Relaxed structures: Ni3Ag3Sn2

The amount of Fe in Ni3Ag3Sn2 was varied, by putting it in place of one Ni atom (site 2 of 3) in cells of 32 and 16 atoms. In each cell the atoms and the lattice relaxed.

Fe substituting for Ni (site 2 of 3) in Ni3Ag3Sn2 (P-4m2), 8.33% Fe, spin-polarized, relaxed in PBE (VASP):
{"group": "I-4m2", "cell": {"a": 8.691, "c": 13.563}, "sites": [["Ag", "8g", 0.2492, 0.2492, 0], ["Ag", "8i", 0, 0.2476, 0.1302], ["Ag", "8i", 0, 0.2508, 0.6294], ["Fe", "2c", 0, 0.5, 0.25], ["Ni", "2a", 0, 0, 0], ["Ni", "2b", 0, 0, 0.5], ["Ni", "2d", 0, 0.5, 0.75], ["Ni", "4e", 0, 0, 0.2506], ["Ni", "4f", 0, 0.5, 0.0026], ["Ni", "8h", 0.2496, 0.2504, 0.75], ["Sn", "8i", 0, 0.2478, 0.365], ["Sn", "8i", 0, 0.2499, 0.8637]]}

Fe substituting for Ni (site 2 of 3) in Ni3Ag3Sn2 (P-4m2), 16.7% Fe, spin-polarized, relaxed in PBE (VASP):
{"group": "I-42m", "cell": {"a": 6.062, "c": 13.98}, "sites": [["Ag", "4d", 0, 0.5, 0.25], ["Ag", "8i", 0.2484, 0.2484, 0.3796], ["Fe", "2a", 0, 0, 0], ["Ni", "2b", 0, 0, 0.5], ["Ni", "4c", 0, 0.5, 0], ["Ni", "4e", 0, 0, 0.2493], ["Sn", "8i", 0.2486, 0.2486, 0.6146]]}
